Relaxed structures: FeCo3Al2

In FeCo3Al2, one Co atom in 12 (8-fold site) was replaced by Ni, Cu or Ir. All runs used one cell of 24 atoms, in which the atoms and the lattice relaxed.

Ni substituting for Co (8-fold site) in FeCo3Al2 (P4/mmm), 1 in 12, spin-polarized, relaxed in PBEsol:
{"group": "I4/mmm", "cell": {"a": 5.663, "c": 16.874}, "sites": [["Al", "16m", 0.2487, 0.2487, 0.0845], ["Co", "2a", 0, 0, 0], ["Co", "4c", 0, 0.5, 0], ["Co", "4e", 0, 0, 0.1706], ["Co", "4e", 0, 0, 0.3302], ["Co", "8g", 0, 0.5, 0.1699], ["Fe", "8f", 0.25, 0.25, 0.25], ["Ni", "2b", 0, 0, 0.5]]}

Cu substituting for Co (8-fold site) in FeCo3Al2 (P4/mmm), 1 in 12, spin-polarized, relaxed in PBEsol:
{"group": "I4/mmm", "cell": {"a": 5.677, "c": 16.925}, "sites": [["Al", "16m", 0.2461, 0.2461, 0.0855], ["Co", "2a", 0, 0, 0], ["Co", "4c", 0, 0.5, 0], ["Co", "4e", 0, 0, 0.1715], ["Co", "4e", 0, 0, 0.3303], ["Co", "8g", 0, 0.5, 0.17], ["Cu", "2b", 0, 0, 0.5], ["Fe", "8f", 0.25, 0.25, 0.25]]}

Ir substituting for Co (8-fold site) in FeCo3Al2 (P4/mmm), 1 in 12, spin-polarized, relaxed in PBEsol:
{"group": "I4/mmm", "cell": {"a": 5.684, "c": 16.986}, "sites": [["Al", "16m", 0.2452, 0.2452, 0.086], ["Co", "2a", 0, 0, 0], ["Co", "4c", 0, 0.5, 0], ["Co", "4e", 0, 0, 0.1716], ["Co", "4e", 0, 0, 0.3296], ["Co", "8g", 0, 0.5, 0.1709], ["Fe", "8f", 0.25, 0.25, 0.25], ["Ir", "2b", 0, 0, 0.5]]}
